Computed properties of LaGe3 (P63/mmc)

This crystal was derived from EuGe3 (P63/mmc) by replacing Eu by La.

How was it computed?
PBEsol: plane-wave DFT (VASP), gave the structure
PET-OMat-S: machine-learned potential, relaxed for itself
r2SCAN: meta-GGA DFT (VASP), relaxed for itself
r2SCAN-L: meta-GGA DFT (VASP), relaxed for itself

Computing times, on virtual CPUs of a shared Intel Xeon server
Method | k-points | One run
PBEsol (VASP) | 7×7×8 | 2.4 min on 2 CPUs
r2SCAN (VASP) | 7×7×8 | 66 s on 12 CPUs
r2SCAN-L (VASP) | 7×7×8 | 5.5 min on 16 CPUs
OFR2 (VASP) | 7×7×8 | 6.3 min on 16 CPUs
PET-OMat-S | n/a | under 1 s on 1 CPU
One run is the wall time to compute the 8-atom cell from scratch, at fixed geometry with those k-points, plus any analysis of its bands, orbitals and charges, which differs between methods.

r2SCAN-L is an orbital-free form of r2SCAN, which takes the density's Laplacian in place of the kinetic energy density. The density of states is a broadened average over interpolated bands, and can be 20% or more from the value at the Fermi level itself.

Where are the atoms?
The crystal is hexagonal (P63/mmc). Its primitive cell in extended XYZ format, in Å:
8
Lattice="6.3449 0 0 -3.1724 5.4948 0 0 0 4.8369" pbc="T T T"
Ge 3.172 3.936 1.209
Ge 0 1.559 3.628
Ge -1.822 4.715 3.628
Ge 4.995 0.78 1.209
Ge 1.35 0.78 1.209
Ge 1.822 4.715 3.628
La 0 3.663 1.209
La 3.172 1.832 3.628

What is known of its stability?
At 0 K, PET-OMat-S finds no imaginary vibration in a supercell of 64 atoms.

What does the calculation predict?
Property | PBEsol | PET-OMat-S | r2SCAN | r2SCAN-L
Formation energy (eV/atom) | −0.554 | −0.487 | −0.487 | −0.457
Volume per atom (Å³) | 21.08 | 22.37 | 21.95 | 22.08
Bulk modulus (GPa) | n/a | 56 | n/a | n/a
Density of states at E_F (states/eV per atom) | 0.37 | n/a | 0.32 | 0.36

It has no band gap in PBEsol, and the states at the Fermi level are mainly Ge p and La d. With 10×10×11 k-points in place of 7×7×8, PBEsol gives a density of states at E_F of 0.42 states/eV per atom.

What has been measured?
A sample of this composition has been made, with a cell that fits R-3m (Fukuoka et al., 2011).